Relaxed structures: GaNbO4

In GaNbO4, every Nb atom was replaced by P, Sb or Ta. Each began in the structure of GaNbO4, and the atoms and the lattice relaxed within its symmetry.

GaNbO4 (F-43m), relaxed in r2SCAN (our DFT code):
{"group": "F-43m", "cell": {"a": 8.431}, "sites": [["Ga", "4a", 0, 0, 0], ["Nb", "4d", 0.25, 0.25, 0.75], ["O", "16e", 0.1244, 0.1244, 0.8756]]}

GaNbO4 (F-43m), relaxed in optB86b-vdW (VASP):
{"group": "F-43m", "cell": {"a": 8.469}, "sites": [["Ga", "4a", 0, 0, 0], ["Nb", "4d", 0.25, 0.25, 0.75], ["O", "16e", 0.1246, 0.1246, 0.8754]]}

GaNbO4 (F-43m), relaxed in MS-B86bl (VASP):
{"group": "F-43m", "cell": {"a": 8.459}, "sites": [["Ga", "4a", 0, 0, 0], ["Nb", "4d", 0.25, 0.25, 0.75], ["O", "16e", 0.1247, 0.1247, 0.8753]]}

GaNbO4 (F-43m), relaxed in WC (SIESTA):
{"group": "F-43m", "cell": {"a": 8.487}, "sites": [["Ga", "4a", 0, 0, 0], ["Nb", "4d", 0.25, 0.25, 0.75], ["O", "16e", 0.1248, 0.1248, 0.8752]]}

GaPO4 (F-43m), unstable to distortion according to a learned potential, relaxed in r2SCAN (our DFT code):
{"group": "F-43m", "cell": {"a": 7.651}, "sites": [["Ga", "4a", 0, 0, 0], ["O", "16e", 0.1354, 0.1354, 0.8646], ["P", "4d", 0.25, 0.25, 0.75]]}

GaPO4 (F-43m), unstable to distortion according to a learned potential, relaxed in PBEsol (our DFT code):
{"group": "F-43m", "cell": {"a": 7.671}, "sites": [["Ga", "4a", 0, 0, 0], ["O", "16e", 0.1352, 0.1352, 0.8648], ["P", "4d", 0.25, 0.25, 0.75]]}

GaPO4 (F-43m), unstable to distortion according to a learned potential, relaxed in optB86b-vdW (VASP):
{"group": "F-43m", "cell": {"a": 7.688}, "sites": [["Ga", "4a", 0, 0, 0], ["O", "16e", 0.1354, 0.1354, 0.8646], ["P", "4d", 0.25, 0.25, 0.75]]}

GaPO4 (F-43m), unstable to distortion according to a learned potential, relaxed in MS-B86bl (VASP):
{"group": "F-43m", "cell": {"a": 7.69}, "sites": [["Ga", "4a", 0, 0, 0], ["O", "16e", 0.1354, 0.1354, 0.8646], ["P", "4d", 0.25, 0.25, 0.75]]}

GaPO4 (F-43m), unstable to distortion according to a learned potential, relaxed in HSE06 (VASP):
{"group": "F-43m", "cell": {"a": 7.637}, "sites": [["Ga", "4a", 0, 0, 0], ["O", "16e", 0.1357, 0.1357, 0.1357], ["P", "4c", 0.25, 0.25, 0.25]]}

GaPO4 (F-43m), unstable to distortion according to a learned potential, relaxed in WC (SIESTA):
{"group": "F-43m", "cell": {"a": 7.73}, "sites": [["Ga", "4a", 0, 0, 0], ["O", "16e", 0.135, 0.135, 0.865], ["P", "4d", 0.25, 0.25, 0.75]]}

GaSbO4 (F-43m), unstable to distortion according to a learned potential, relaxed in optB86b-vdW (VASP):
{"group": "F-43m", "cell": {"a": 8.483}, "sites": [["Ga", "4a", 0, 0, 0], ["O", "16e", 0.1233, 0.1233, 0.1233], ["Sb", "4c", 0.25, 0.25, 0.25]]}

GaSbO4 (F-43m), unstable to distortion according to a learned potential, relaxed in MS-B86bl (VASP):
{"group": "F-43m", "cell": {"a": 8.482}, "sites": [["Ga", "4a", 0, 0, 0], ["O", "16e", 0.1233, 0.1233, 0.1233], ["Sb", "4c", 0.25, 0.25, 0.25]]}

GaSbO4 (F-43m), unstable to distortion according to a learned potential, relaxed in HSE06 (VASP):
{"group": "F-43m", "cell": {"a": 8.414}, "sites": [["Ga", "4a", 0, 0, 0], ["O", "16e", 0.1238, 0.1238, 0.1238], ["Sb", "4c", 0.25, 0.25, 0.25]]}

GaSbO4 (F-43m), unstable to distortion according to a learned potential, relaxed in WC (SIESTA):
{"group": "F-43m", "cell": {"a": 8.528}, "sites": [["Ga", "4a", 0, 0, 0], ["O", "16e", 0.1232, 0.1232, 0.1232], ["Sb", "4c", 0.25, 0.25, 0.25]]}

GaTaO4 (F-43m), relaxed in r2SCAN (our DFT code):
{"group": "F-43m", "cell": {"a": 8.429}, "sites": [["Ga", "4a", 0, 0, 0], ["O", "16e", 0.1243, 0.1243, 0.8757], ["Ta", "4d", 0.25, 0.25, 0.75]]}

GaTaO4 (F-43m), relaxed in optB86b-vdW (VASP):
{"group": "F-43m", "cell": {"a": 8.482}, "sites": [["Ga", "4a", 0, 0, 0], ["O", "16e", 0.1242, 0.1242, 0.8758], ["Ta", "4d", 0.25, 0.25, 0.75]]}

GaTaO4 (F-43m), relaxed in MS-B86bl (VASP):
{"group": "F-43m", "cell": {"a": 8.471}, "sites": [["Ga", "4a", 0, 0, 0], ["O", "16e", 0.1244, 0.1244, 0.8756], ["Ta", "4d", 0.25, 0.25, 0.75]]}

GaTaO4 (F-43m), relaxed in HSE06 (VASP):
{"group": "F-43m", "cell": {"a": 8.43}, "sites": [["Ga", "4a", 0, 0, 0], ["O", "16e", 0.1244, 0.1244, 0.8756], ["Ta", "4d", 0.25, 0.25, 0.75]]}

GaTaO4 (F-43m), relaxed in WC (SIESTA):
{"group": "F-43m", "cell": {"a": 8.475}, "sites": [["Ga", "4a", 0, 0, 0], ["O", "16e", 0.1248, 0.1248, 0.8752], ["Ta", "4d", 0.25, 0.25, 0.75]]}
